Computed properties of Sr2ScTaO6 (Amm2)

This crystal was modelled from Ba2BiTaO6 (Amm2; itself made from BaTiO3 by substitution) by replacing Bi by Sc, then replacing Ba by Sr.

We optimised the atoms and lattice with plane-wave PBE in VASP, keeping the symmetry. For comparison we relaxed it with the machine-learned potential MACE-MPA-0.

Computing times, on virtual CPUs of a shared server
Method | k-points | One run
PBE (VASP) | 3×6×6 | 2.8 min on 1 CPU
MACE-MPA-0 | n/a | under 1 s on 1 CPU
One run is the wall time to compute the 10-atom cell from scratch, at fixed geometry with those k-points, plus any analysis of its bands, orbitals and charges, which differs between methods.

A machine-learned potential finds that this structure, once disturbed, distorts and gains at least 14 meV per atom.

Property | PBE | MACE-MPA-0
Band gap (eV) | 1.64 | n/a
Formation energy (eV/atom) | −3.147 | −3.297
Volume per atom (Å³) | 13.69 | 13.77
Bulk modulus (GPa) | n/a | 133

In PBE the gap is indirect; the valence edge is mainly O p; the conduction edge is mainly Ta d.

At 0 K, MACE-MPA-0 finds it unstable, with imaginary vibration in a supercell of 40 atoms (down to 127i cm⁻¹).

The crystal is orthorhombic, Amm2 (No. 38), with a = 8.225 Å, b = 5.764 Å, c = 5.774 Å. Its sites are O 4d (0, 0.250, 0.246), 4c (0.263, 0, 0.485), 4e (1/2, 0.250, 0.239); Sr 4c (0.220, 0, 0.007); Ta 2b (1/2, 0, 0.507); Sc 2a (0, 0, 0.498). Sc has 6 O at 2.03 to 2.16 Å; Ta has 6 O at 1.96 to 2.11 Å.